Relaxed structures: Pb2SSe

In Pb2SSe, one Se atom in 7 was replaced by P, As or Te. All runs used one cell of 28 atoms, in which the atoms and the lattice relaxed.

P substituting for Se in Pb2SSe (R-3m), 1 in 7, relaxed in PBE (GPAW):
{"group": "R-3", "cell": {"a": 11.374, "c": 21.043}, "sites": [["P", "3a", 0, 0, 0], ["Pb", "6c", 0, 0, 0.2468], ["Pb", "18f", 0.0442, 0.2253, 0.9172], ["Pb", "18f", 0.05, 0.2408, 0.4206], ["S", "3b", 0, 0, 0.5], ["S", "18f", 0.0504, 0.2366, 0.1658], ["Se", "18f", 0.0461, 0.2372, 0.666]]}

As substituting for Se in Pb2SSe (R-3m), 1 in 7, relaxed in PBE (GPAW):
{"group": "R-3", "cell": {"a": 11.394, "c": 21.093}, "sites": [["As", "3a", 0, 0, 0], ["Pb", "6c", 0, 0, 0.2471], ["Pb", "18f", 0.0447, 0.2292, 0.9156], ["Pb", "18f", 0.0493, 0.2398, 0.4202], ["S", "3b", 0, 0, 0.5], ["S", "18f", 0.0515, 0.2372, 0.1661], ["Se", "18f", 0.0456, 0.237, 0.6661]]}

Te substituting for Se in Pb2SSe (R-3m), 1 in 7, relaxed in PBE (GPAW):
{"group": "R-3", "cell": {"a": 11.478, "c": 21.303}, "sites": [["Pb", "6c", 0, 0, 0.2458], ["Pb", "18f", 0.0458, 0.2362, 0.4191], ["Pb", "18f", 0.048, 0.2453, 0.9114], ["S", "3b", 0, 0, 0.5], ["S", "18f", 0.0529, 0.2372, 0.1658], ["Se", "18f", 0.0454, 0.2373, 0.6661], ["Te", "3a", 0, 0, 0]]}
